Crystal record: Au2CuIn (I4/mmm)

Au2CuIn was built from Pd2CuIn (I4/mmm) by replacing Pd by Au.

Structure relaxed by r2SCAN in a DFT program. Relaxed separately: the hybrid HSE06.

Computing times, on virtual CPUs of a shared AMD EPYC server
Method | k-points | One run
r2SCAN | 12×12×12 | 69 s on 1 CPU
r2SCAN+rVV10 | 12×12×12 | 1.7 min on 1 CPU
HSE06 | 10×10×10 | 36 s on 8 CPUs
One run is the wall time to compute the 4-atom cell from scratch, at fixed geometry with those k-points, plus any analysis of its bands, orbitals and charges, which differs between methods.

The plasma energy is the unscreened one, from the bands' slopes on the Fermi surface, which was sampled on a fine grid of its own, and not on the k-mesh. It is not the plasmon's energy, which is shifted by transitions between bands. Among metals that have been measured, Drude fits to optical data mostly come within 10% of such values for simple and noble metals. They are up to about 40% lower for transition metals and their compounds, and lower still for strongly correlated ones. The mean over directions is a root mean square. Spin-orbit coupling can matter with Au: in tests on metals with 5d elements, it lowered the plasma energy by 5% typically and 17% at most. The product ρλ of resistivity and mean free path follows from the Fermi surface alone, which was sampled on a fine grid of its own, and not on the k-mesh. It assumes one mean free path λ for all electrons, and gives neither ρ nor λ by itself. The smaller it is, the less resistivity a thin film's or wire's surfaces add. As a guide to real films it is rough: among metals that have been measured, fits to resistivity against thickness match it for some, and are larger for most, at times tenfold. The mean over directions is a harmonic one. Spin-orbit coupling can matter with Au: in tests on W and Pt, it raised ρλ by 10 to 25%. HSE06 tends to make a metal's bands too wide and its moments too large, so a GGA is often nearer to measurement.

The crystal is tetragonal (I4/mmm). Its primitive cell in extended XYZ format, in Å:
4
Lattice="-2.1132 2.1132 3.8 2.1132 -2.1132 3.8 2.1132 2.1132 -3.8" pbc="T T T"
Cu 0 0 0
Au 0 2.113 1.9
Au 2.113 0 1.9
In 0 0 3.8

Property | Method and value
Formation energy (eV/atom) | r2SCAN gives −0.102, HSE06 gives −0.149
Volume per atom (Å³) | r2SCAN gives 16.97, HSE06 gives 17.16
Drude plasma energy (mean over directions), in eV | r2SCAN gives 8.97
Resistivity times mean free path, ρλ (mean over directions), in 10⁻¹⁶ Ω m² | r2SCAN gives 8.51

It has no band gap in r2SCAN. It has none in HSE06 either.

At 0 K, r2SCAN finds no imaginary vibration at the zone centre, though PBEsol in a DFT program finds an imaginary vibration in a supercell of 500 atoms, which may only come from too few k-points.